Relaxed structures: Al3P2As

The amount of Se in Al3P2As was varied, by putting it in place of one P atom (site 2 of 3) in cells of 24 and 12 atoms. In each cell the atoms and the lattice relaxed.

Se substituting for P (site 2 of 3) in Al3P2As (C222), 12.5% Se, relaxed in PBEsol (GPAW):
24
Lattice="5.5462 0.0019 -5.6028 -5.5462 -0.0019 -5.6028 -2.7702 8.266 0" pbc="T T T"
Al -1.385 4.133 -9.737
P -2.773 0.033 -8.403
P -0.013 2.744 -8.388
P -2.757 5.522 -8.388
P 0.003 8.233 -8.403
Al -4.166 4.137 -7.071
Al 1.396 4.129 -7.071
Al -1.351 1.344 -7.013
Al -1.42 6.922 -7.013
P 0 0 -5.604
As 2.774 2.749 -5.594
As -2.772 2.752 -5.612
As -5.544 5.517 -5.594
As 0.002 5.514 -5.612
Al 1.349 1.343 -4.191
Al -4.119 6.923 -4.191
Al -4.109 1.423 -4.084
Al -1.385 4.133 -4.135
Al 1.339 6.843 -4.084
P 0.015 2.743 -2.816
P -2.785 5.523 -2.816
Al -1.433 1.421 -1.52
Al -1.338 6.845 -1.52
Se 0 0 0

Se substituting for P (site 2 of 3) in Al3P2As (C222), 25% Se, relaxed in PBEsol (GPAW):
{"group": "C222", "cell": {"a": 5.569, "b": 16.661, "c": 5.584}, "sites": [["Al", "4k", 0.25, 0.25, 0.7362], ["Al", "8l", 0.2411, 0.4136, 0.2693], ["As", "4g", 0, 0.3329, 0], ["P", "2c", 0, 0.5, 0.5], ["P", "4h", 0, 0.1665, 0.5], ["Se", "2a", 0, 0, 0]]}
